Computed properties of CdRhF6 (P-31c)

CdRhF6 was built from CuRhF6 (P-31c) by replacing Cu by Cd.

VASP relaxed the cell in r2SCAN, with PBE PAW potentials (F, Rh_pv, Cd), a 520 eV cutoff, Gaussian smearing of 0.1 eV. That geometry also served for the hybrid HSE06 (VASP). A copy was also relaxed with PBEsol (VASP).

Computing times, on virtual CPUs of a shared Intel Xeon server
Method | k-points | One run
r2SCAN (VASP) | 8×8×4 | not given
r2SCAN (GPAW) | 8×8×4 | 11 min on 8 CPUs
PBEsol (VASP) | 8×8×4 | not given
HSE06 (VASP) | 5×5×2 | not given
One run is the wall time to compute the 16-atom cell from scratch, at fixed geometry with those k-points, plus any analysis of its bands, orbitals and charges, which differs between methods.

Bulk CdRhF6 was computed with parallel spins. At its relaxed geometry under PBEsol, one antiparallel start ends about 25 meV per magnetic atom higher, and no other order was tried.

data_CdRhF6
_symmetry_space_group_name_H-M 'P-31c'
_symmetry_Int_Tables_number 163
_cell_length_a 5.076
_cell_length_b 5.076
_cell_length_c 9.745
_cell_angle_alpha 90
_cell_angle_beta 90
_cell_angle_gamma 120
loop_
_atom_site_label
_atom_site_fract_x
_atom_site_fract_y
_atom_site_fract_z
F1 0.3126 0.0145 0.1162
Cd1 0.3333 0.6667 0.25
Rh1 0 0 0

Band gap (eV): r2SCAN gives 0.33, HSE06 gives 2.17, PBEsol gives 0.00
Formation energy (eV/atom): r2SCAN gives −2.007, PBEsol gives −1.756
Spin moment per atom (μB): r2SCAN gives 0.12, HSE06 gives 0.12, PBEsol gives 0.12
Volume per atom (Å³): r2SCAN gives 13.59, PBEsol gives 13.57

In r2SCAN the valence edge is mainly Rh d and F p; the conduction edge is mainly Rh d. The machine-learned potential MACE-MPA-0 disagrees on the volume per atom, giving 14.85 Å³. PBEsol+DMFT in the program w2dynamics has no result, as its self-consistent loop didn't settle.

At 0 K, the machine-learned potential MACE-MPA-0 finds no imaginary vibration in a supercell of 64 atoms.